Relaxed structures: Sb4GaNAs4

In Sb4GaNAs4, every Ga atom was replaced by B or Al. Each began in the structure of Sb4GaNAs4, and the atoms and the lattice relaxed within its symmetry.

Sb4GaNAs4 (I-4), relaxed in SG4 (VASP):
{"group": "I-4", "cell": {"a": 7.91, "c": 7.301}, "sites": [["As", "8g", 0.0837, 0.7571, 0.9208], ["Ga", "2d", 0, 0.5, 0.75], ["N", "2b", 0, 0, 0.5], ["Sb", "8g", 0.0637, 0.2353, 0.3473]]}

Sb4GaNAs4 (I-4), relaxed in AM05 (VASP):
{"group": "I-4", "cell": {"a": 8.043, "c": 7.284}, "sites": [["As", "8g", 0.0872, 0.7501, 0.9217], ["Ga", "2d", 0, 0.5, 0.75], ["N", "2b", 0, 0, 0.5], ["Sb", "8g", 0.0672, 0.2307, 0.3449]]}

Sb4GaNAs4 (I-4), relaxed in rev-vdW-DF2 (CP2K):
{"group": "I-4", "cell": {"a": 8.227, "c": 7.471}, "sites": [["As", "8g", 0.085, 0.7493, 0.92], ["Ga", "2d", 0, 0.5, 0.75], ["N", "2b", 0, 0, 0.5], ["Sb", "8g", 0.0712, 0.2306, 0.3456]]}

Sb4BNAs4 (I-4), relaxed in PBEsol (our DFT code):
{"group": "I-4", "cell": {"a": 7.692, "c": 7.312}, "sites": [["As", "8g", 0.0614, 0.7187, 0.8995], ["B", "2d", 0, 0.5, 0.75], ["N", "2b", 0, 0, 0.5], ["Sb", "8g", 0.0762, 0.2327, 0.34]]}

Sb4BNAs4 (I-4), relaxed in SG4 (VASP):
{"group": "I-4", "cell": {"a": 7.617, "c": 7.303}, "sites": [["As", "8g", 0.0578, 0.7214, 0.9], ["B", "2d", 0, 0.5, 0.75], ["N", "2b", 0, 0, 0.5], ["Sb", "8g", 0.0748, 0.2347, 0.3403]]}

Sb4BNAs4 (I-4), relaxed in AM05 (VASP):
{"group": "I-4", "cell": {"a": 7.703, "c": 7.313}, "sites": [["As", "8g", 0.0617, 0.7185, 0.8994], ["B", "2d", 0, 0.5, 0.75], ["N", "2b", 0, 0, 0.5], ["Sb", "8g", 0.076, 0.2326, 0.3402]]}

Sb4BNAs4 (I-4), relaxed in HSE06 (our DFT code):
{"group": "I-4", "cell": {"a": 7.787, "c": 7.295}, "sites": [["As", "8g", 0.0675, 0.7156, 0.898], ["B", "2d", 0, 0.5, 0.75], ["N", "2b", 0, 0, 0.5], ["Sb", "8g", 0.0781, 0.2291, 0.3422]]}

Sb4AlNAs4 (I-4), relaxed in PBEsol (our DFT code):
{"group": "I-4", "cell": {"a": 8.062, "c": 7.268}, "sites": [["Al", "2d", 0, 0.5, 0.75], ["As", "8g", 0.0894, 0.7488, 0.9218], ["N", "2b", 0, 0, 0.5], ["Sb", "8g", 0.0673, 0.2299, 0.3451]]}

Sb4AlNAs4 (I-4), relaxed in SG4 (VASP):
{"group": "I-4", "cell": {"a": 7.955, "c": 7.271}, "sites": [["Al", "2d", 0, 0.5, 0.75], ["As", "8g", 0.0866, 0.7545, 0.921], ["N", "2b", 0, 0, 0.5], ["Sb", "8g", 0.0636, 0.2341, 0.3474]]}

Sb4AlNAs4 (I-4), relaxed in AM05 (VASP):
{"group": "I-4", "cell": {"a": 8.091, "c": 7.26}, "sites": [["Al", "2d", 0, 0.5, 0.75], ["As", "8g", 0.0902, 0.7477, 0.9221], ["N", "2b", 0, 0, 0.5], ["Sb", "8g", 0.0673, 0.2291, 0.345]]}

Sb4AlNAs4 (I-4), relaxed in HSE06 (our DFT code):
{"group": "I-4", "cell": {"a": 8.216, "c": 7.247}, "sites": [["Al", "2d", 0, 0.5, 0.75], ["As", "8g", 0.0948, 0.7399, 0.9202], ["N", "2b", 0, 0, 0.5], ["Sb", "8g", 0.0726, 0.2231, 0.345]]}

Sb4AlNAs4 (I-4), relaxed in rev-vdW-DF2 (CP2K):
{"group": "I-4", "cell": {"a": 8.262, "c": 7.457}, "sites": [["Al", "2d", 0, 0.5, 0.75], ["As", "8g", 0.0869, 0.7446, 0.9199], ["N", "2b", 0, 0, 0.5], ["Sb", "8g", 0.0718, 0.2285, 0.3446]]}

Sb4AlNAs4 (I-4), held on the lattice of Sb4GaNAs4, relaxed in r2SCAN (our DFT code):
{"group": "I-4", "cell": {"a": 8.242, "c": 7.285}, "sites": [["Al", "2d", 0, 0.5, 0.75], ["As", "8g", 0.0956, 0.7385, 0.9191], ["N", "2b", 0, 0, 0.5], ["Sb", "8g", 0.0729, 0.2231, 0.3443]]}

Sb4AlNAs4 (I-4), held on the lattice of Sb4GaNAs4, relaxed in PBEsol (our DFT code):
{"group": "I-4", "cell": {"a": 8.014, "c": 7.293}, "sites": [["Al", "2d", 0, 0.5, 0.75], ["As", "8g", 0.0888, 0.7502, 0.9213], ["N", "2b", 0, 0, 0.5], ["Sb", "8g", 0.0669, 0.2312, 0.3457]]}

Sb4AlNAs4 (I-4), held on the lattice of Sb4GaNAs4, relaxed in SG4 (VASP):
{"group": "I-4", "cell": {"a": 7.911, "c": 7.3}, "sites": [["Al", "2d", 0, 0.5, 0.75], ["As", "8g", 0.0861, 0.7557, 0.9204], ["N", "2b", 0, 0, 0.5], ["Sb", "8g", 0.0632, 0.2352, 0.3479]]}

Sb4AlNAs4 (I-4), held on the lattice of Sb4GaNAs4, relaxed in AM05 (VASP):
{"group": "I-4", "cell": {"a": 8.042, "c": 7.283}, "sites": [["Al", "2d", 0, 0.5, 0.75], ["As", "8g", 0.0895, 0.7491, 0.9216], ["N", "2b", 0, 0, 0.5], ["Sb", "8g", 0.0668, 0.2305, 0.3455]]}

Sb4AlNAs4 (I-4), held on the lattice of Sb4GaNAs4, relaxed in HSE06 (our DFT code):
{"group": "I-4", "cell": {"a": 8.188, "c": 7.254}, "sites": [["Al", "2d", 0, 0.5, 0.75], ["As", "8g", 0.0945, 0.7406, 0.9201], ["N", "2b", 0, 0, 0.5], ["Sb", "8g", 0.0723, 0.2238, 0.3451]]}
